Relaxed structures: In2PAs

A uniaxial stress strained In2PAs along [100]. Positive strain is tensile. Indices refer to the conventional cell of the ordered crystal (Pmn21). On the cubic axes of the simpler crystal in which P and As aren't told apart, [100] is of the type <110>. The atoms and the rest of the lattice relaxed, so that the only stress is the imposed one.

In2PAs (Pmn21), -1% uniaxial strain along [100], relaxed in PBE (GPAW):
{"group": "Pmn2_1", "cell": {"a": 4.24, "b": 8.586, "c": 6.083}, "sites": [["As", "2a", 0, 0.1284, 0.0018], ["In", "2a", 0, 0.3811, 0.257], ["In", "2a", 0, 0.8684, 0.2407], ["P", "2a", 0, 0.6209, 0.0006]]}

In2PAs (Pmn21), -0.5% uniaxial strain along [100], relaxed in PBE (GPAW):
{"group": "Pmn2_1", "cell": {"a": 4.262, "b": 8.585, "c": 6.068}, "sites": [["As", "2a", 0, 0.1284, 0.0014], ["In", "2a", 0, 0.3811, 0.2574], ["In", "2a", 0, 0.8684, 0.2411], ["P", "2a", 0, 0.6209, 0.0002]]}

In2PAs (Pmn21), +0.5% uniaxial strain along [100], relaxed in PBE (GPAW):
{"group": "Pmn2_1", "cell": {"a": 4.305, "b": 8.584, "c": 6.035}, "sites": [["As", "2a", 0, 0.1284, 0.0005], ["In", "2a", 0, 0.3811, 0.2581], ["In", "2a", 0, 0.8683, 0.242], ["P", "2a", 0, 0.621, 0.9994]]}

In2PAs (Pmn21), +1% uniaxial strain along [100], relaxed in PBE (GPAW):
{"group": "Pmn2_1", "cell": {"a": 4.326, "b": 8.584, "c": 6.016}, "sites": [["As", "2a", 0, 0.1283, 0], ["In", "2a", 0, 0.3811, 0.2585], ["In", "2a", 0, 0.8684, 0.2425], ["P", "2a", 0, 0.621, 0.999]]}

In2PAs (Pmn21), +1% uniaxial strain along [100], other dimensions held, relaxed in PBE (GPAW):
{"group": "Pmn2_1", "cell": {"a": 4.326, "b": 8.584, "c": 6.052}, "sites": [["As", "2a", 0, 0.1284, 0], ["In", "2a", 0, 0.3811, 0.2585], ["In", "2a", 0, 0.8684, 0.2425], ["P", "2a", 0, 0.621, 0.999]]}
